Relaxed structures: La3Ga3Al

One point defect at a time was put into La3Ga3Al: Al-on-Ga antisite (next to 1 Al and 1 Ga); La vacancy (next to 7 Ga and 4 La); La vacancy (next to 2 Al, 6 Ga and 4 La). The perfect cell has 28 atoms. Its lattice was held, and the atoms relaxed.

La3Ga3Al (P-1), relaxed in r2SCAN:
{"group": "P-1", "cell": {"a": 4.645, "b": 6.07, "c": 14.004, "alpha": 82.46, "beta": 80.45, "gamma": 67.5}, "sites": [["Al", "2i", 0.2449, 0.1221, 0.3879], ["Ga", "2i", 0.3692, 0.7203, 0.5417], ["Ga", "2i", 0.3913, 0.1492, 0.0682], ["Ga", "2i", 0.4416, 0.8827, 0.2341], ["La", "2i", 0.0501, 0.2841, 0.6147], ["La", "2i", 0.09, 0.7315, 0.0886], ["La", "2i", 0.2556, 0.7013, 0.7876]]}

A neutral Al-on-Ga antisite (next to 1 Al and 1 Ga) in La3Ga3Al (P-1), 28-atom cell, relaxed in r2SCAN:
28
Lattice="-5.6074 2.3227 -0.0638 5.6074 6.968 0.0638 -0.8695 -2.3227 -13.783" pbc="T T T"
Ga 0.026 0.001 -12.822
Ga 0.031 4.644 -12.832
La -2.299 2.323 -12.568
La 3.309 4.645 -12.513
La -4.624 -0.002 -10.898
La 0.984 2.325 -10.833
Ga -1.33 0 -10.563
Ga -1.328 4.646 -10.564
La -2.141 2.323 -8.499
Al 0.137 -0.003 -8.427
Al 0.136 4.647 -8.426
La 3.462 4.649 -8.438
Ga 1.085 2.321 -7.457
Ga 1.088 6.968 -7.453
Ga -1.982 0.001 -6.33
Ga -1.968 4.645 -6.342
La -4.337 2.331 -5.369
Al -1.008 2.323 -5.371
Al -1.014 6.969 -5.391
La 1.274 4.632 -5.304
Ga 0.463 2.328 -3.221
Al 0.438 6.963 -3.202
La -1.861 4.632 -2.956
La 3.767 6.983 -2.877
La -4.16 2.337 -1.248
La 1.455 4.631 -1.18
Ga -0.885 2.331 -0.945
Ga -0.889 6.961 -0.936

A neutral Al-on-Ga antisite (next to 1 Al and 1 Ga) in La3Ga3Al (P-1), 28-atom cell, relaxed in PBEsol:
28
Lattice="-5.4915 2.3012 -0.1706 5.4915 6.9035 0.1706 -1.117 -2.3011 -13.5183" pbc="T T T"
Ga -0.172 -0.001 -12.619
Ga -0.168 4.601 -12.632
La -2.472 2.299 -12.293
La 3.019 4.604 -12.129
La -4.657 -0.002 -10.85
La 0.837 2.302 -10.68
Ga -1.449 0.001 -10.358
Ga -1.446 4.603 -10.362
La -2.203 2.302 -8.351
Al 0.032 -0.004 -8.271
Al 0.032 4.603 -8.272
La 3.285 4.605 -8.184
Ga 0.968 2.299 -7.323
Ga 0.97 6.903 -7.317
Ga -2.115 0.002 -6.196
Ga -2.098 4.602 -6.213
La -4.413 2.312 -5.361
Al -1.158 2.302 -5.257
Al -1.163 6.905 -5.278
La 1.081 4.587 -5.189
Ga 0.334 2.305 -3.161
Al 0.32 6.898 -3.143
La -1.958 4.59 -2.845
La 3.557 6.918 -2.658
La -4.116 2.316 -1.37
La 1.383 4.588 -1.195
Ga -0.931 2.31 -0.881
Ga -0.94 6.898 -0.869

A neutral La vacancy (next to 7 Ga and 4 La) in La3Ga3Al (P-1), 28-atom cell, relaxed in r2SCAN:
27
Lattice="-5.6074 2.3227 -0.0638 5.6074 6.968 0.0638 -0.8695 -2.3227 -13.783" pbc="T T T"
Ga 0.232 -0.042 -12.978
Ga 0.294 4.693 -12.954
La -1.985 2.299 -12.623
La 3.558 4.664 -12.424
La -4.251 0.01 -11.08
La 1.356 2.318 -11.081
Ga -0.995 0.042 -10.612
Ga -0.996 4.614 -10.629
Al -4.889 2.343 -8.829
Al 0.711 4.636 -8.757
La -1.698 2.332 -8.363
La 3.918 4.646 -8.33
Ga 1.399 2.33 -7.695
Ga 1.397 6.967 -7.688
Ga -2.429 0.01 -6.02
Ga -2.406 4.635 -6.029
La -4.909 2.336 -5.491
La 0.71 4.625 -5.388
Al 3.92 4.654 -4.994
Al -1.798 2.317 -4.853
Ga 0.064 7.03 -3.269
Ga 0.086 2.275 -3.223
La -2.318 4.854 -2.621
La 3.164 6.724 -2.555
La -4.164 2.358 -1.422
Ga -0.883 2.235 -0.91
Ga -0.672 6.998 -0.875

A neutral La vacancy (next to 7 Ga and 4 La) in La3Ga3Al (P-1), 28-atom cell, relaxed in PBEsol:
27
Lattice="-5.4915 2.3012 -0.1706 5.4915 6.9035 0.1706 -1.117 -2.3011 -13.5183" pbc="T T T"
Ga -0.005 -0.017 -12.777
Ga 0.058 4.625 -12.75
La -2.228 2.271 -12.324
La 3.237 4.628 -12.035
La -4.383 0.008 -11.001
La 1.125 2.299 -10.913
Ga -1.195 0.047 -10.402
Ga -1.198 4.562 -10.418
Al -4.96 2.321 -8.758
Al 0.509 4.594 -8.569
La -1.834 2.305 -8.219
La 3.655 4.605 -8.105
Ga 1.219 2.31 -7.508
Ga 1.167 6.899 -7.452
Ga -2.442 0.018 -5.976
Ga -2.429 4.584 -5.97
La -4.877 2.328 -5.47
La 0.633 4.57 -5.26
Al 3.823 4.607 -4.869
Al -1.824 2.296 -4.776
Ga 0.07 2.278 -3.162
Ga 0.019 6.948 -3.189
La -2.34 4.804 -2.55
La 3.038 6.673 -2.391
La -4.102 2.32 -1.524
Ga -0.949 2.208 -0.864
Ga -0.782 6.955 -0.807

A neutral La vacancy (next to 2 Al, 6 Ga and 4 La) in La3Ga3Al (P-1), 28-atom cell, relaxed in r2SCAN:
27
Lattice="-5.6074 2.3227 -0.0638 5.6074 6.968 0.0638 -0.8695 -2.3227 -13.783" pbc="T T T"
Ga 0.045 0.078 -12.911
Ga -0.023 4.603 -12.833
La -2.408 2.211 -12.567
La 3.316 4.735 -12.485
La 0.968 2.396 -10.827
Ga -1.063 -0.015 -10.593
Ga -1.364 4.585 -10.589
La -2.185 2.271 -8.546
La 3.54 4.674 -8.488
Al 0.078 4.616 -8.352
Al 0.132 0.028 -8.332
Ga 1.115 2.332 -7.434
Ga 1.061 6.962 -7.387
Ga -1.992 -0.003 -6.323
Ga -1.993 4.644 -6.335
Al -1.002 2.327 -5.393
Al -1.024 6.967 -5.37
La -4.319 2.317 -5.333
La 1.29 4.653 -5.272
Ga 0.444 2.323 -3.218
Ga 0.402 6.972 -3.203
La -1.855 4.645 -2.931
La 3.739 6.972 -2.865
La -4.168 2.296 -1.293
La 1.457 4.679 -1.226
Ga -0.89 2.317 -0.974
Ga -0.938 6.969 -0.892

A neutral La vacancy (next to 2 Al, 6 Ga and 4 La) in La3Ga3Al (P-1), 28-atom cell, relaxed in PBEsol:
27
Lattice="-5.4915 2.3012 -0.1706 5.4915 6.9035 0.1706 -1.117 -2.3011 -13.5183" pbc="T T T"
Ga -0.203 0.071 -12.711
Ga -0.236 4.562 -12.64
La -2.631 2.194 -12.283
La 2.948 4.695 -12.094
La 0.871 2.354 -10.681
Ga -1.215 0.001 -10.394
Ga -1.452 4.545 -10.391
La -2.188 2.266 -8.38
Al 0.066 0.026 -8.199
Al 0.045 4.576 -8.237
La 3.392 4.619 -8.231
Ga 1.03 2.311 -7.311
Ga 0.975 6.895 -7.264
Ga -2.095 -0.007 -6.195
Ga -2.095 4.604 -6.203
La -4.379 2.293 -5.329
Al -1.126 2.302 -5.286
Al -1.157 6.904 -5.259
La 1.105 4.609 -5.158
Ga 0.315 2.298 -3.155
Ga 0.279 6.911 -3.135
La -1.965 4.612 -2.822
La 3.52 6.899 -2.658
La -4.164 2.279 -1.391
La 1.353 4.631 -1.254
Ga -0.968 2.302 -0.921
Ga -1.012 6.899 -0.821
